Relaxed structures: Mg2AsBr

In Mg2AsBr, a fraction x of the Br atoms was replaced by Cl. Every composition used one cell of 16 atoms with 4 of these sites, and the atoms and the lattice relaxed.

Mg4As2BrCl (P2/m), relaxed in PBE (VASP):
{"group": "P2/m", "cell": {"a": 6.856, "b": 4.033, "c": 6.971, "beta": 109.58}, "sites": [["As", "1a", 0, 0, 0], ["As", "1f", 0, 0.5, 0.5], ["Br", "1g", 0.5, 0, 0.5], ["Cl", "1e", 0.5, 0.5, 0], ["Mg", "2m", 0.1938, 0, 0.7316], ["Mg", "2n", 0.1923, 0.5, 0.2285]]}

Mg2AsCl (R-3m), relaxed in PBE (VASP):
{"group": "R-3m", "cell": {"a": 4.009, "c": 18.972}, "sites": [["As", "3a", 0, 0, 0], ["Cl", "3b", 0, 0, 0.5], ["Mg", "6c", 0, 0, 0.2674]]}
